Relaxed structures: BaSeO3

In BaSeO3, every Se atom was replaced by C, S or Te. Each began in the structure of BaSeO3, and the atoms and the lattice relaxed within its symmetry.

BaSeO3 (P21/m), relaxed in r2SCAN (our DFT code):
{"group": "P2_1/m", "cell": {"a": 4.709, "b": 5.66, "c": 6.864, "beta": 107.1}, "sites": [["Ba", "2e", 0.1567, 0.25, 0.2922], ["O", "2e", 0.1933, 0.75, 0.1189], ["O", "4f", 0.3235, 0.017, 0.677], ["Se", "2e", 0.4321, 0.25, 0.8383]]}

BaSeO3 (P21/m), relaxed in PBEsol+D3(BJ) (VASP):
{"group": "P2_1/m", "cell": {"a": 4.606, "b": 5.583, "c": 6.665, "beta": 106.54}, "sites": [["Ba", "2e", 0.1607, 0.25, 0.2942], ["O", "2e", 0.1823, 0.75, 0.1175], ["O", "4f", 0.3207, 0.0123, 0.6778], ["Se", "2e", 0.4327, 0.25, 0.8452]]}

BaCO3 (P21/m), relaxed in PBEsol (our DFT code):
{"group": "P2_1/m", "cell": {"a": 4.518, "b": 5.253, "c": 6.842, "beta": 108.78}, "sites": [["Ba", "2e", 0.1701, 0.75, 0.2713], ["C", "2e", 0.2382, 0.75, 0.7411], ["O", "2e", 0.0706, 0.75, 0.8631], ["O", "4f", 0.3135, 0.5371, 0.6754]]}

BaCO3 (P21/m), relaxed in PBEsol+D3(BJ) (VASP):
{"group": "P2_1/m", "cell": {"a": 4.478, "b": 5.243, "c": 6.642, "beta": 107.67}, "sites": [["Ba", "2e", 0.1114, 0.25, 0.2698], ["C", "2e", 0.4953, 0.25, 0.7445], ["O", "2e", 0.2153, 0.75, 0.1358], ["O", "4f", 0.3545, 0.0362, 0.6794]]}

BaSO3 (P21/m), relaxed in r2SCAN (our DFT code):
{"group": "P2_1/m", "cell": {"a": 4.664, "b": 5.5, "c": 6.639, "beta": 105.99}, "sites": [["Ba", "2e", 0.1579, 0.25, 0.2736], ["O", "2e", 0.2361, 0.75, 0.1297], ["O", "4f", 0.32, 0.0299, 0.6813], ["S", "2e", 0.4224, 0.25, 0.8251]]}

BaSO3 (P21/m), relaxed in PBEsol+D3(BJ) (VASP):
{"group": "P2_1/m", "cell": {"a": 4.578, "b": 5.408, "c": 6.465, "beta": 105.62}, "sites": [["Ba", "2e", 0.1605, 0.25, 0.275], ["O", "2e", 0.2283, 0.75, 0.1289], ["O", "4f", 0.3181, 0.026, 0.682], ["S", "2e", 0.4236, 0.25, 0.8298]]}

BaTeO3 (P21/m), relaxed in r2SCAN (our DFT code):
{"group": "P2_1/m", "cell": {"a": 4.638, "b": 5.937, "c": 7.101, "beta": 106.32}, "sites": [["Ba", "2e", 0.1608, 0.25, 0.3108], ["O", "2e", 0.1548, 0.75, 0.1125], ["O", "4f", 0.3223, 0.0124, 0.6721], ["Te", "2e", 0.4291, 0.25, 0.8508]]}

BaTeO3 (P21/m), relaxed in PBEsol+D3(BJ) (VASP):
{"group": "P2_1/m", "cell": {"a": 4.456, "b": 5.881, "c": 6.91, "beta": 105.57}, "sites": [["Ba", "2e", 0.1661, 0.25, 0.3153], ["O", "2e", 0.1363, 0.75, 0.11], ["O", "4f", 0.3206, 0.0102, 0.6737], ["Te", "2e", 0.4259, 0.25, 0.8595]]}

BaSO3 (P21/m), held on the lattice of BaSeO3, relaxed in r2SCAN (our DFT code):
{"group": "P2_1/m", "cell": {"a": 4.709, "b": 5.66, "c": 6.864, "beta": 107.1}, "sites": [["Ba", "2e", 0.1542, 0.25, 0.2748], ["O", "2e", 0.2344, 0.75, 0.1263], ["O", "4f", 0.3246, 0.0352, 0.6805], ["S", "2e", 0.4248, 0.25, 0.8218]]}

BaSO3 (P21/m), held on the lattice of BaSeO3, relaxed in PBEsol (our DFT code):
{"group": "P2_1/m", "cell": {"a": 4.651, "b": 5.636, "c": 6.797, "beta": 107.04}, "sites": [["Ba", "2e", 0.1554, 0.25, 0.2756], ["O", "2e", 0.2281, 0.75, 0.1236], ["O", "4f", 0.3241, 0.0333, 0.68], ["S", "2e", 0.4252, 0.25, 0.8238]]}

BaSO3 (P21/m), held on the lattice of BaSeO3, relaxed in PBEsol+D3(BJ) (VASP):
{"group": "P2_1/m", "cell": {"a": 4.606, "b": 5.583, "c": 6.666, "beta": 106.54}, "sites": [["Ba", "2e", 0.1579, 0.25, 0.2759], ["O", "2e", 0.2272, 0.75, 0.1253], ["O", "4f", 0.3212, 0.0319, 0.6813], ["S", "2e", 0.4246, 0.25, 0.8267]]}
